Crystal record: MgHg5O6 (Cm)

MgHg5O6 was built from MgZn5O6 (Cm; itself made from ZnO by substitution) by replacing Zn by Hg.

Structure relaxed by PBE in the program VASP. Relaxed separately: the machine-learned potential MACE-MPA-0.

Computing times, on virtual CPUs of a shared server
Method | k-points | One run
PBE (VASP) | 7×7×3 | 2.9 min on 8 CPUs
MACE-MPA-0 | n/a | under 1 s on 1 CPU
One run is the wall time to compute the 12-atom cell from scratch, at fixed geometry with those k-points, plus any analysis of its bands, orbitals and charges, which differs between methods.

The crystal is monoclinic (Cm). Its primitive cell in POSCAR format:
MgHg5O6
1.0
0 -3.6245 0
-6.7811 1.8123 -0.0606
2.1528 0 -8.47
O Mg Hg
6 1 5
Direct
0.2703 0.5407 0.3829
0.9584 0.9168 0.3334
0.9289 0.8579 0.7356
0.6551 0.3103 0.6819
0.5976 0.1952 0.0775
0.327 0.654 0.0437
0.3858 0.7717 0.2755
0.1058 0.2116 0.2414
0.0527 0.1053 0.5948
0.7832 0.5664 0.5468
0.7267 0.4535 0.9483
0.4477 0.8953 0.8989

Mg has 4 O at 1.99 to 2.07 Å; Hg has 4 O at 2.25 to 2.34 Å.

Method | Formation energy (eV/atom) | Volume per atom (Å³)
PBE | −0.572 | 17.39
MACE-MPA-0 | −0.713 | 17.41

It has no band gap in PBE.

At 0 K, MACE-MPA-0 finds a vibration that is very soft or unstable.